Monoclinic C4H6N6Se3 from first principles

This crystal was modelled from C4H6N6O3 (C2/c) by replacing O by Se.

We optimised the atoms and lattice with plane-wave r2SCAN+D3(BJ) in our DFT code, keeping the symmetry. We then ran the hybrid HSE06+D3(BJ) (our DFT code) on the result. For comparison we relaxed it with rVV10 (our DFT code).

Computing times, on virtual CPUs of a shared AMD EPYC server
Method | k-points | One run
r2SCAN+D3(BJ) (our DFT code) | 3×3×3 | 81 s on 1 CPU
r2SCAN+D3(BJ) (VASP) | 3×3×3 | not given
rVV10 (our DFT code) | 3×3×3 | 61 s on 1 CPU
r2SCAN+rVV10 (our DFT code) | 3×3×3 | 22 s on 2 CPUs
mBEEF (VASP) | 3×3×3 | not given
PBE0 (VASP) | 2×2×2 | not given
HSE06+D3(BJ) (our DFT code) | 3×3×3 | 62 s on 4 CPUs
One run is the wall time to compute the 38-atom cell from scratch, at fixed geometry with those k-points, plus any analysis of its bands, orbitals and charges, which differs between methods. Semilocal runs correct the energies, forces and stresses of HSE06+D3(BJ) (our DFT code) for a coarse k-mesh, and a single run's time leaves them out.

An atom moved by 1.3 Å as the cell relaxed, so its bonds may not be those that it was built with. The cell's proportions changed by 65% as it relaxed. The formation energy's elemental references include diamond-cubic C. The HSE06+D3(BJ) k-mesh is coarse, which can put its gap about 0.05 eV off.

Method | Band gap (eV) | Formation energy (eV/atom) | Volume per atom (Å³) | Bulk modulus (GPa)
r2SCAN+D3(BJ) | 1.38 | 0.040 | 12.47 | n/a
HSE06+D3(BJ) | 2.04 | n/a | n/a | n/a
rVV10 | 1.06 | 0.048 | 12.48 | 18

In r2SCAN+D3(BJ) the gap is direct; the valence edge is mainly Se p; the conduction edge is mainly N p and Se p. PBE0 typically makes a semiconductor's gap 0.5 eV too wide. The hybrid PBE0 in the program VASP disagrees on the band gap, giving 2.77 eV. The machine-learned potential SevenNet-0+D3(BJ) has no result, as it relaxes the crystal to another structure.

At 0 K, rVV10 finds no imaginary vibration at the zone centre. In r2SCAN+D3(BJ) it is unstable against its elements.

Monoclinic, C2/c (No. 15), with a = 13.670 Å, b = 8.242 Å, c = 8.416 Å, β = 92.4°
H 8f (0.2391, 0.364, 0.257), 8f (1/4, 0.170, 0.339), 8f (0.0004, 0.125, 0.408)
C 8f (0.1123, 0.255, 0.324), 8f (0.0503, 0.397, 0.281)
N 8f (0.0734, 0.125, 0.384), 8f (0.2077, 0.267, 0.308), 8f (0.4105, 0.041, 0.194)
Se 4e (0, 0.695, 1/4), 8f (0.3556, 0.443, 0.043)